Relaxed structures: Co2Ag2CuRu

In Co2Ag2CuRu, every Ru atom was replaced by Ni, Rh or Ir. Each began in the structure of Co2Ag2CuRu, and the atoms and the lattice relaxed within its symmetry.

Co2Ag2CuRu (C2/m), spin-polarized, relaxed in PBEsol:
{"group": "C2/m", "cell": {"a": 9.41, "b": 5.313, "c": 7.973, "beta": 125.82}, "sites": [["Ag", "8j", 0.1739, 0.2503, 0.662], ["Co", "4g", 0, 0.2325, 0], ["Co", "4i", 0.2328, 0, 0.9945], ["Cu", "4i", 0.0771, 0, 0.3234], ["Ru", "4i", 0.0446, 0.5, 0.2738]]}

Co2Ag2CuNi (C2/m), spin-polarized, relaxed in r2SCAN:
{"group": "C2/m", "cell": {"a": 8.726, "b": 5.509, "c": 7.407, "beta": 116.81}, "sites": [["Ag", "8j", 0.1794, 0.2512, 0.6458], ["Co", "4g", 0, 0.2508, 0], ["Co", "4i", 0.2493, 0.5, 0.9983], ["Cu", "4i", 0.0484, 0, 0.2962], ["Ni", "4i", 0.0425, 0.5, 0.2798]]}

Co2Ag2CuRh (C2/m), spin-polarized, relaxed in r2SCAN:
{"group": "C2/m", "cell": {"a": 9.256, "b": 5.457, "c": 7.736, "beta": 120.55}, "sites": [["Ag", "8j", 0.1796, 0.2524, 0.6496], ["Co", "4g", 0, 0.2164, 0], ["Co", "4i", 0.2339, 0, 0.9925], ["Cu", "4i", 0.0549, 0, 0.3122], ["Rh", "4i", 0.0346, 0.5, 0.2615]]}

Co2Ag2CuIr (C2/m), spin-polarized, relaxed in r2SCAN:
{"group": "C2/m", "cell": {"a": 9.498, "b": 5.372, "c": 7.981, "beta": 123.67}, "sites": [["Ag", "8j", 0.1761, 0.2505, 0.6535], ["Co", "4g", 0, 0.2227, 0], ["Co", "4i", 0.2292, 0, 0.9944], ["Cu", "4i", 0.0644, 0, 0.3143], ["Ir", "4i", 0.036, 0.5, 0.2646]]}
